Relaxed structures: Si5Ge4Sn

One point defect at a time was put into Si5Ge4Sn: Ge vacancy (next to 1 Ge, 2 Si and 1 Sn); Sn-on-Ge antisite (next to 2 Ge, 1 Si and 1 Sn); Ge interstitial. The perfect cell has 30 atoms. Its lattice was held, and the atoms relaxed.

Si5Ge4Sn (Cm), relaxed in r2SCAN:
{"group": "Cm", "cell": {"a": 13.193, "b": 3.983, "c": 9.768, "beta": 119.34}, "sites": [["Ge", "2a", 0.1088, 0.5, 0.1742], ["Ge", "2a", 0.3116, 0.5, 0.9481], ["Ge", "2a", 0.4041, 0, 0.1068], ["Ge", "2a", 0.4845, 0.5, 0.7241], ["Si", "2a", 0.1963, 0, 0.5519], ["Si", "2a", 0.2076, 0, 0.3168], ["Si", "2a", 0.2926, 0.5, 0.6906], ["Si", "2a", 0.399, 0, 0.3506], ["Si", "2a", 0.4969, 0.5, 0.4875], ["Sn", "2a", 0.0987, 0.5, 0.8995]]}

Si5Ge4Sn (Cm), relaxed in PBEsol:
{"group": "Cm", "cell": {"a": 13.169, "b": 3.978, "c": 9.749, "beta": 119.35}, "sites": [["Ge", "2a", 0.1092, 0.5, 0.1749], ["Ge", "2a", 0.3117, 0.5, 0.9479], ["Ge", "2a", 0.404, 0, 0.107], ["Ge", "2a", 0.4842, 0.5, 0.7235], ["Si", "2a", 0.1961, 0, 0.552], ["Si", "2a", 0.2081, 0, 0.3176], ["Si", "2a", 0.2921, 0.5, 0.6899], ["Si", "2a", 0.3991, 0, 0.3508], ["Si", "2a", 0.4969, 0.5, 0.4868], ["Sn", "2a", 0.0986, 0.5, 0.8996]]}

Si5Ge4Sn (Cm), relaxed in r2SCAN+rVV10:
{"group": "Cm", "cell": {"a": 13.158, "b": 3.973, "c": 9.742, "beta": 119.34}, "sites": [["Ge", "2a", 0.1088, 0.5, 0.1742], ["Ge", "2a", 0.3117, 0.5, 0.9482], ["Ge", "2a", 0.404, 0, 0.1067], ["Ge", "2a", 0.4845, 0.5, 0.7241], ["Si", "2a", 0.1963, 0, 0.5521], ["Si", "2a", 0.2075, 0, 0.3168], ["Si", "2a", 0.2926, 0.5, 0.6907], ["Si", "2a", 0.3989, 0, 0.3504], ["Si", "2a", 0.4968, 0.5, 0.4873], ["Sn", "2a", 0.0988, 0.5, 0.8996]]}

A neutral Ge vacancy (next to 1 Ge, 2 Si and 1 Sn) in Si5Ge4Sn (Cm), 30-atom cell, relaxed in r2SCAN:
29
Lattice="6.5964 -5.974 0.0045 6.5964 5.974 0.0045 -4.7917 0 8.5121" pbc="T T T"
Ge 9.184 -1.991 0.309
Ge 2.224 0.045 0.574
Ge 8.821 1.947 0.579
Sn 4.811 -4.231 0.973
Sn 4.811 0.249 0.973
Ge 5.528 -1.991 2.304
Ge 5.438 2.529 2.413
Ge 5.438 5.437 2.413
Si 7.963 -1.991 2.562
Si 1.198 -0.032 2.759
Si 7.795 2.024 2.764
Si 1.889 -1.991 3.942
Si 8.381 -0.039 3.885
Si 1.785 2.03 3.881
Si 4.244 -1.991 4.397
Si 4.11 2.069 4.405
Si 4.11 5.896 4.405
Si 4.782 -4.051 5.518
Si 4.782 0.069 5.518
Si 4.65 3.983 5.721
Si 0.491 -1.991 5.94
Si 7.103 0.036 5.893
Si 0.507 1.955 5.889
Ge 1.153 -3.978 7.12
Ge 1.153 -0.005 7.12
Sn 0.692 3.983 7.539
Ge 3.567 -3.992 7.624
Ge 3.567 0.009 7.624
Ge 3.443 3.983 7.872

A neutral Ge vacancy (next to 1 Ge, 2 Si and 1 Sn) in Si5Ge4Sn (Cm), 30-atom cell, relaxed in PBEsol:
29
Lattice="6.5844 -5.9675 0.0037 6.5844 5.9675 0.0037 -4.7839 0 8.4949" pbc="T T T"
Ge 9.197 -1.989 0.322
Ge 2.218 0.05 0.578
Ge 8.802 1.94 0.582
Sn 4.809 -4.233 0.971
Sn 4.809 0.254 0.971
Ge 5.523 -1.989 2.296
Ge 5.412 2.557 2.378
Ge 5.412 5.4 2.378
Si 7.96 -1.989 2.551
Si 1.18 -0.03 2.759
Si 7.765 2.019 2.763
Si 1.887 -1.989 3.929
Si 8.361 -0.042 3.879
Si 1.776 2.031 3.876
Si 4.241 -1.989 4.389
Si 4.102 2.063 4.382
Si 4.102 5.894 4.382
Si 4.782 -4.047 5.503
Si 4.782 0.068 5.503
Si 4.63 3.978 5.698
Si 0.477 -1.989 5.911
Si 7.099 0.014 5.895
Si 0.515 1.975 5.891
Ge 1.148 -3.972 7.096
Ge 1.148 -0.006 7.096
Ge 3.565 -3.98 7.608
Ge 3.565 0.002 7.608
Sn 0.675 3.978 7.592
Ge 3.435 3.978 7.858

A neutral Ge vacancy (next to 1 Ge, 2 Si and 1 Sn) in Si5Ge4Sn (Cm), 30-atom cell, relaxed in r2SCAN+rVV10:
29
Lattice="6.579 -5.9592 0.0041 6.579 5.9592 0.0041 -4.7794 0 8.4889" pbc="T T T"
Ge 9.172 -1.986 0.305
Ge 2.218 0.047 0.573
Ge 8.797 1.94 0.578
Sn 4.8 -4.223 0.971
Sn 4.8 0.25 0.971
Ge 5.516 -1.986 2.293
Ge 5.419 2.532 2.396
Ge 5.419 5.414 2.396
Si 7.947 -1.986 2.548
Si 1.191 -0.032 2.752
Si 7.77 2.018 2.756
Si 1.884 -1.986 3.931
Si 8.357 -0.041 3.874
Si 1.778 2.027 3.87
Si 4.236 -1.986 4.383
Si 4.099 2.065 4.388
Si 4.099 5.881 4.388
Si 4.772 -4.042 5.501
Si 4.772 0.07 5.501
Si 4.632 3.973 5.708
Si 0.486 -1.986 5.924
Si 7.087 0.031 5.883
Si 0.508 1.956 5.879
Ge 1.151 -3.967 7.101
Ge 1.151 -0.005 7.101
Sn 0.68 3.973 7.54
Ge 3.558 -3.981 7.602
Ge 3.558 0.008 7.602
Ge 3.429 3.973 7.856

A neutral Sn-on-Ge antisite (next to 2 Ge, 1 Si and 1 Sn) in Si5Ge4Sn (Cm), 30-atom cell, relaxed in r2SCAN:
30
Lattice="6.5964 -5.974 0.0045 6.5964 5.974 0.0045 -4.7917 0 8.5121" pbc="T T T"
Ge 8.835 -1.97 0.446
Sn 2.24 0 0.445
Ge 8.835 1.97 0.446
Sn 4.812 -3.986 0.867
Sn 4.944 0 0.857
Sn 4.812 3.986 0.867
Ge 5.504 -2.001 2.351
Ge -1.152 0 2.377
Ge 5.504 2.001 2.351
Si 7.863 -2.005 2.646
Si 7.863 2.005 2.646
Si 1.195 0 2.762
Si 8.442 0 3.819
Si 1.862 -2 3.854
Si 1.862 2 3.854
Si 4.194 -1.974 4.349
Si 4.194 1.974 4.349
Si -2.45 0 4.374
Si 4.806 -3.967 5.499
Si 4.836 0 5.532
Si 4.806 3.967 5.499
Si 0.563 -1.998 5.828
Si 7.186 0 5.823
Si 0.563 1.998 5.828
Ge 1.178 -3.975 7.034
Ge 1.233 0 7.006
Ge 1.178 3.975 7.034
Ge 3.555 -3.882 7.539
Ge 3.555 3.882 7.539
Ge 3.602 0 7.598

A neutral Sn-on-Ge antisite (next to 2 Ge, 1 Si and 1 Sn) in Si5Ge4Sn (Cm), 30-atom cell, relaxed in PBEsol:
30
Lattice="6.5844 -5.9675 0.0037 6.5844 5.9675 0.0037 -4.7839 0 8.4949" pbc="T T T"
Ge 8.816 -1.967 0.447
Sn 2.233 0 0.448
Ge 8.816 1.967 0.447
Sn 4.941 0 0.849
Sn 4.805 -3.984 0.864
Sn 4.805 3.984 0.864
Ge 5.494 -1.999 2.35
Ge 5.494 1.999 2.35
Ge -1.151 0 2.38
Si 7.851 -2.004 2.645
Si 7.851 2.004 2.645
Si 1.195 0 2.765
Si 1.862 -1.999 3.846
Si 8.426 0 3.807
Si 1.862 1.999 3.846
Si 4.183 -1.97 4.346
Si 4.183 1.97 4.346
Si -2.453 0 4.372
Si 4.796 -3.963 5.483
Si 4.828 0 5.52
Si 4.796 3.963 5.483
Si 0.557 -1.997 5.809
Si 7.171 0 5.804
Si 0.557 1.997 5.809
Ge 1.173 -3.971 7.014
Ge 1.23 0 6.979
Ge 1.173 3.971 7.014
Ge 3.55 -3.877 7.522
Ge 3.55 3.877 7.522
Ge 3.596 0 7.581

A neutral Sn-on-Ge antisite (next to 2 Ge, 1 Si and 1 Sn) in Si5Ge4Sn (Cm), 30-atom cell, relaxed in r2SCAN+rVV10:
30
Lattice="6.579 -5.9592 0.0041 6.579 5.9592 0.0041 -4.7794 0 8.4889" pbc="T T T"
Ge 8.811 -1.964 0.444
Sn 2.233 0 0.444
Ge 8.811 1.964 0.444
Sn 4.798 -3.976 0.863
Sn 4.932 0 0.852
Sn 4.798 3.976 0.863
Ge 5.489 -1.996 2.344
Ge 5.489 1.996 2.344
Ge -1.151 0 2.371
Si 7.842 -2 2.638
Si 7.842 2 2.638
Si 1.191 0 2.755
Si 1.858 -1.995 3.843
Si 8.419 0 3.806
Si 1.858 1.995 3.843
Si 4.183 -1.969 4.338
Si 4.183 1.969 4.338
Si -2.445 0 4.364
Si 4.793 -3.957 5.485
Si 4.824 0 5.518
Si 4.793 3.957 5.485
Si 0.561 -1.993 5.812
Si 7.168 0 5.807
Si 0.561 1.993 5.812
Ge 1.175 -3.965 7.015
Ge 1.231 0 6.985
Ge 1.175 3.965 7.015
Ge 3.545 -3.872 7.519
Ge 3.545 3.872 7.519
Ge 3.593 0 7.578

A neutral Ge interstitial in Si5Ge4Sn (Cm), 30-atom cell, relaxed in r2SCAN:
31
Lattice="6.5964 -5.974 0.0045 6.5964 5.974 0.0045 -4.7917 0 8.5121" pbc="T T T"
Ge 8.761 -1.946 0.4
Ge 2.164 -0.145 0.396
Ge 8.812 1.942 0.4
Sn 4.778 -4.033 0.844
Sn 4.832 -0.144 0.836
Sn 4.832 4.027 0.836
Ge 3.088 1.942 1.842
Ge 5.615 1.942 2.345
Ge 5.453 -2.084 2.406
Ge -1.143 -0.007 2.402
Si 7.973 1.942 2.629
Si 7.827 -2.036 2.683
Si 1.23 -0.055 2.679
Si 1.844 -2.037 3.822
Si 8.441 -0.054 3.827
Si 1.743 1.942 3.972
Si 4.136 -2.042 4.391
Si 4.138 1.942 4.357
Si 4.136 5.925 4.391
Si 4.708 -4.033 5.549
Si 4.79 -0.044 5.485
Si 4.79 3.927 5.485
Si 0.537 -2.057 5.787
Si 7.133 -0.034 5.791
Si 0.419 1.942 5.896
Ge 1.138 -4.033 7.018
Ge 1.134 -0.058 6.982
Ge 1.134 3.941 6.982
Ge 3.513 0.02 7.511
Ge 3.513 3.863 7.511
Ge 3.498 -4.033 7.606

A neutral Ge interstitial in Si5Ge4Sn (Cm), 30-atom cell, relaxed in PBEsol:
31
Lattice="6.5844 -5.9675 0.0037 6.5844 5.9675 0.0037 -4.7839 0 8.4949" pbc="T T T"
Ge 8.735 -1.915 0.395
Ge 2.151 -0.174 0.391
Ge 8.793 1.939 0.409
Sn 4.772 -4.028 0.845
Sn 4.824 -0.153 0.839
Sn 4.824 4.032 0.839
Ge 3.056 1.939 1.791
Ge 5.602 1.939 2.338
Ge 5.445 -2.09 2.417
Ge -1.139 0.001 2.413
Si 7.964 1.939 2.638
Si 7.818 -2.034 2.683
Si 1.234 -0.054 2.679
Si 1.843 -2.034 3.814
Si 8.428 -0.055 3.818
Si 1.734 1.939 3.965
Si 4.125 1.939 4.334
Si 4.125 -2.041 4.397
Si 4.125 5.919 4.397
Si 4.7 -4.028 5.543
Si 4.787 -0.038 5.459
Si 4.787 3.917 5.459
Si 0.538 -2.061 5.769
Si 7.123 -0.028 5.773
Si 0.417 1.939 5.89
Ge 1.144 -4.028 7.006
Ge 1.125 -0.065 6.963
Ge 1.125 3.944 6.963
Ge 3.508 0.038 7.477
Ge 3.508 3.841 7.477
Ge 3.505 -4.028 7.61

A neutral Ge interstitial in Si5Ge4Sn (Cm), 30-atom cell, relaxed in r2SCAN+rVV10:
31
Lattice="6.579 -5.9592 0.0041 6.579 5.9592 0.0041 -4.7794 0 8.4889" pbc="T T T"
Ge 8.736 -1.938 0.396
Ge 2.157 -0.148 0.392
Ge 8.789 1.937 0.397
Sn 4.766 -4.022 0.841
Sn 4.819 -0.146 0.833
Sn 4.819 4.019 0.833
Ge 3.09 1.937 1.832
Ge 5.608 1.937 2.341
Ge 5.44 -2.08 2.402
Ge -1.139 -0.006 2.397
Si 7.959 1.937 2.621
Si 7.808 -2.033 2.673
Si 1.229 -0.052 2.669
Si 1.84 -2.03 3.81
Si 8.42 -0.056 3.814
Si 1.736 1.937 3.965
Si 4.124 1.937 4.343
Si 4.124 -2.036 4.382
Si 4.124 5.909 4.382
Si 4.689 -4.022 5.536
Si 4.777 -0.042 5.47
Si 4.777 3.916 5.47
Si 0.535 -2.053 5.77
Si 7.114 -0.033 5.774
Si 0.411 1.937 5.883
Ge 1.134 -4.022 7
Ge 1.129 -0.058 6.963
Ge 1.129 3.932 6.963
Ge 3.5 0.021 7.488
Ge 3.5 3.852 7.488
Ge 3.487 -4.022 7.589
